Relaxed structures: PbTe

One point defect at a time was put into PbTe: Pb vacancy; Te vacancy; Pb interstitial. The perfect cell has 32 atoms. Its lattice was held, and the atoms relaxed.

A neutral Pb vacancy in PbTe (Fm-3m), 32-atom cell, spin-polarized, relaxed in MS2 (VASP):
{"group": "Im-3m", "cell": {"a": 12.887}, "sites": [["Pb", "6b", 0, 0, 0.5], ["Pb", "24h", 0, 0.2478, 0.2478], ["Te", "8c", 0.25, 0.25, 0.25], ["Te", "12d", 0, 0.25, 0.5], ["Te", "12e", 0, 0, 0.2503]]}

A neutral Te vacancy in PbTe (Fm-3m), 32-atom cell, relaxed in PBEsol (VASP):
{"group": "R3m", "cell": {"a": 18.225, "c": 11.161}, "sites": [["Pb", "3a", 0, 0, 0.5051], ["Pb", "9b", 0.0005, 0.5002, 0.5036], ["Pb", "9b", 0.0694, 0.1388, 0.1565], ["Pb", "9b", 0.1774, 0.0887, 0.8253], ["Pb", "18c", 0.0037, 0.2542, 0.5017], ["Te", "9b", 0.0018, 0.5009, 0.9952], ["Te", "9b", 0.0836, 0.1673, 0.6674], ["Te", "9b", 0.1665, 0.0833, 0.3355], ["Te", "18c", 0.0005, 0.2481, 0.0033]]}

A neutral Te vacancy in PbTe (Fm-3m), 32-atom cell, relaxed in MS2 (VASP):
{"group": "R3m", "cell": {"a": 18.224, "c": 11.16}, "sites": [["Pb", "3a", 0, 0, 0.5049], ["Pb", "9b", 0.0004, 0.5002, 0.5031], ["Pb", "9b", 0.069, 0.1379, 0.1567], ["Pb", "9b", 0.177, 0.0885, 0.8258], ["Pb", "18c", 0.0038, 0.2544, 0.5019], ["Te", "9b", 0.0011, 0.5005, 0.996], ["Te", "9b", 0.0837, 0.1673, 0.6672], ["Te", "9b", 0.1664, 0.0832, 0.3353], ["Te", "18c", 0.0005, 0.2482, 0.003]]}

A neutral Pb interstitial in PbTe (Fm-3m), 32-atom cell, relaxed in PBEsol (VASP):
{"group": "I-43m", "cell": {"a": 12.887}, "sites": [["Pb", "2a", 0, 0, 0], ["Pb", "8c", 0.1403, 0.1403, 0.1403], ["Pb", "24g", 0.1237, 0.3733, 0.3733], ["Te", "8c", 0.1381, 0.1381, 0.8619], ["Te", "24g", 0.1228, 0.1228, 0.3756]]}

A neutral Pb interstitial in PbTe (Fm-3m), 32-atom cell, relaxed in MS2 (VASP):
{"group": "I-43m", "cell": {"a": 12.887}, "sites": [["Pb", "2a", 0, 0, 0], ["Pb", "8c", 0.1396, 0.1396, 0.1396], ["Pb", "24g", 0.1232, 0.3723, 0.3723], ["Te", "8c", 0.1384, 0.1384, 0.8616], ["Te", "24g", 0.1222, 0.1222, 0.3753]]}
